LuY3Ag2 (P4/mmm)

LuY3Ag2 was built from LaY3Ag2 (P4/mmm) by replacing La by Lu.

Method
The geometry is from r2SCAN (our DFT code, 500 eV cutoff) under symmetry constraints. Values from PBEsol (our DFT code) follow a separate relaxation.

Computing times, on virtual CPUs of a shared AMD EPYC server
Method | k-points | One run
r2SCAN (our DFT code) | 11×11×3 | 48 s on 1 CPU
PBEsol (our DFT code) | 11×11×3 | 33 s on 1 CPU
rSCAN (VASP) | 11×11×3 | not given
HSE06 (our DFT code) | 9×9×3 | 52 s on 6 CPUs
HSEsol (our DFT code) | 9×9×3 | 58 s on 6 CPUs
One run is the wall time to compute the 6-atom cell from scratch, at fixed geometry with those k-points, plus any analysis of its bands, orbitals and charges, which differs between methods.

The plasma energy is the unscreened one, from the bands' slopes on the Fermi surface, which was sampled on a fine grid of its own, and not on the k-mesh. It is not the plasmon's energy, which is shifted by transitions between bands. Among metals that have been measured, Drude fits to optical data mostly come within 10% of such values for simple and noble metals. They are up to about 40% lower for transition metals and their compounds, and lower still for strongly correlated ones. The mean over directions is a root mean square, and can be far from the value in any one direction: here the values in the basal plane and along c differ by a factor of up to 2.1. The resistivity is only the part that phonons cause in a perfect, ordered crystal, by the Boltzmann equation with harmonic phonons and no thermal expansion. In tests, half of 74 compounds measured 1.1 to 2 times r2SCAN's value, or 1.2 to 2.1 times PBEsol's, in part from their defects. A quarter measured more, carbides often several times as much, and a few about a third less than was computed. The mean over directions is the inverse of the mean conductivity, and is near a polycrystal's value.

Properties
Property | Method and value
Formation energy (eV/atom) | r2SCAN gives −0.199, PBEsol gives −0.207
Volume per atom (Å³) | r2SCAN gives 26.38, PBEsol gives 25.17
Resistivity from phonons at 300 K (mean over directions), in μΩ cm | r2SCAN gives 44.4, PBEsol gives 38.9
Drude plasma energy (mean over directions), in eV | r2SCAN gives 3.58, PBEsol gives 3.47

It has no band gap in r2SCAN. It has none in HSE06 or HSEsol either.

Stability
At 0 K, r2SCAN finds no imaginary vibration in a supercell of 192 atoms.

Structure
The crystal is tetragonal (P4/mmm). Its primitive cell in JSON:
{"lattice_angstrom": [[3.5987, 0.0, 0.0], [0.0, 3.5987, 0.0], [0.0, 0.0, 12.2205]], "species": ["Y", "Y", "Y", "Ag", "Ag", "Lu"], "fractional": [[0.5, 0.5, 0.5], [0.5, 0.5, 0.2004], [0.5, 0.5, 0.7996], [0.0, 0.0, 0.3502], [0.0, 0.0, 0.6498], [0.0, 0.0, 0.0]]}